Relaxed structures: CoNi3Si4

The amount of Ag in CoNi3Si4 was varied, by putting it in place of one Ni atom (next to 4 Ni and 6 Si) in cells of 32 and 16 atoms. In each cell the atoms and the lattice relaxed.

CoNi3Si4 (Pmn21), relaxed in PBEsol (VASP):
{"group": "Pmn2_1", "cell": {"a": 3.257, "b": 10.254, "c": 5.615}, "sites": [["Co", "2a", 0, 0.8729, 0.6907], ["Ni", "2a", 0, 0.1213, 0.8087], ["Ni", "2a", 0, 0.3696, 0.6897], ["Ni", "2a", 0, 0.6206, 0.8121], ["Si", "2a", 0, 0.0346, 0.4167], ["Si", "2a", 0, 0.2789, 0.0864], ["Si", "2a", 0, 0.535, 0.4214], ["Si", "2a", 0, 0.7877, 0.0743]]}

Ag substituting for Ni (next to 4 Ni and 6 Si) in CoNi3Si4 (Pmn21), 8.33% Ag, relaxed in PBEsol (VASP):
32
Lattice="-3.2744 -0.0037 -5.6699 3.2744 -0.0037 -5.6699 0 -10.3361 -0.0069" pbc="T T T"
Si 0 -7.448 -10.888
Si 0 -2.188 -10.925
Si 0 -4.691 -9.056
Si 0 -10.013 -8.94
Si -1.702 -8.229 -8.136
Si 1.702 -8.229 -8.136
Si -1.635 -2.874 -8.014
Si 1.635 -2.874 -8.014
Ag 0 -6.511 -7.456
Co 0 -1.321 -7.41
Ni 0 -9.099 -6.753
Ni 0 -3.904 -6.739
Si -1.643 -0.369 -6.153
Si 1.643 -0.369 -6.153
Si -1.729 -5.465 -6.037
Si 1.729 -5.465 -6.037
Si 0 -2.165 -5.262
Si 0 -7.587 -5.049
Co -1.712 -9.059 -4.601
Co 1.712 -9.059 -4.601
Ni -1.579 -3.77 -4.582
Ni 1.579 -3.77 -4.582
Ni -1.628 -6.431 -3.917
Ni 1.628 -6.431 -3.917
Ni -1.651 -1.26 -3.928
Ni 1.651 -1.26 -3.928
Si 0 -10.029 -3.38
Si 0 -4.816 -3.259
Ni 0 -6.525 -1.763
Co 0 -1.309 -1.759
Ni 0 -9.105 -1.101
Ni 0 -3.872 -1.068

Ag substituting for Ni (next to 4 Ni and 6 Si) in CoNi3Si4 (Pmn21), 16.7% Ag, relaxed in PBEsol (VASP):
16
Lattice="-3.3511 0 0 0 -0.013 -5.6531 0 -10.3547 -0.0239" pbc="T T T"
Si 0 -2.155 -5.233
Si 0 -7.589 -5.061
Co -1.676 -9.111 -4.619
Ni -1.676 -3.715 -4.567
Ni -1.676 -6.475 -3.928
Ni -1.676 -1.26 -3.919
Si 0 -10.069 -3.364
Si 0 -4.697 -3.383
Si -1.676 -8.349 -2.486
Si -1.676 -2.864 -2.314
Ag 0 -6.534 -1.801
Co 0 -1.324 -1.748
Ni 0 -9.141 -1.102
Ni 0 -3.875 -1.061
Si -1.676 -0.381 -0.512
Si -1.676 -5.402 -0.318
